Tetragonal PdNiCuSi from first principles

This crystal was modelled from PdNiCuGa (I-4m2) by replacing Ga by Si.

Our DFT code relaxed the cell in r2SCAN, with our DFT code's soft PAW datasets, plane waves to 500 eV, Gaussian smearing of 0.1 eV. A copy was also relaxed with the hybrid HSE06 (our DFT code).

Computing times, on virtual CPUs of a shared AMD EPYC server
Method | k-points | One run
r2SCAN (our DFT code) | 13×13×13 | 73 s on 1 CPU
TPSS (VASP) | 13×13×13 | not given
rMS-RPBEl (VASP) | 13×13×13 | not given
HSE06 (our DFT code) | 11×11×11 | 46 s on 6 CPUs
HSE12 (our DFT code) | 11×11×11 | 54 s on 6 CPUs
RPA@r2SCAN (VASP) | n/a | not given
One run is the wall time to compute the 4-atom cell from scratch, at fixed geometry with those k-points, plus any analysis of its bands, orbitals and charges, which differs between methods. The RPA's time for a cell covers about twenty starts of its program, on the primitive cell and several k-meshes, which count as one run.

A machine-learned potential finds that this structure, once disturbed, distorts and gains at least 19 meV per atom. The properties listed below are for a state with no moment on Ni. The plasma energy is the unscreened one, from the bands' slopes on the Fermi surface, which was sampled on a fine grid of its own, and not on the k-mesh. It is not the plasmon's energy, which is shifted by transitions between bands. Among metals that have been measured, Drude fits to optical data mostly come within 10% of such values for simple and noble metals. They are up to about 40% lower for transition metals and their compounds, and lower still for strongly correlated ones. The mean over directions is a root mean square. The product ρλ of resistivity and mean free path follows from the Fermi surface alone, which was sampled on a fine grid of its own, and not on the k-mesh. It assumes one mean free path λ for all electrons, and gives neither ρ nor λ by itself. The smaller it is, the less resistivity a thin film's or wire's surfaces add. As a guide to real films it is rough: among metals that have been measured, fits to resistivity against thickness match it for some, and are larger for most, at times tenfold. The mean over directions is a harmonic one, and can be far from the value in any one direction: here the values in the basal plane and along c differ by a factor of up to 1.8. HSE06 tends to make a metal's bands too wide and its moments too large, so a GGA is often nearer to measurement.

Method | Formation energy (eV/atom) | Volume per atom (Å³) | Drude plasma energy (mean over directions), in eV | Resistivity times mean free path, ρλ (mean over directions), in 10⁻¹⁶ Ω m²
r2SCAN | −0.314 | 12.03 | 6.92 | 8.59
HSE06 | −0.386 | 12.09 | n/a | n/a

It has no band gap in r2SCAN. It has none in HSE06 or HSE12 either.

At 0 K, PBEsol in our DFT code finds it unstable against strain. The RPA's numerical error is about 5 meV per atom in a crystal with a clear gap and 15 in one without, or at times three times that, so it doesn't resolve smaller differences. Its formation energies count from magnetic elements whose own energies can be 0.1 to 0.2 eV per atom off. In RPA@r2SCAN (VASP), at the r2SCAN geometry, this crystal's formation energy from the elements is −0.320 eV/atom.

{"space_group": "I-4m2 (No. 119)", "abc_angstrom": [3.749, 3.749, 6.849], "angles": [90, 90, 90], "sites": [["Ni", "2a", 0, 0, 0], ["Cu", "2d", 0.5, 0, 0.25], ["Si", "2c", 0, 0.5, 0.25], ["Pd", "2b", 0, 0, 0.5]]}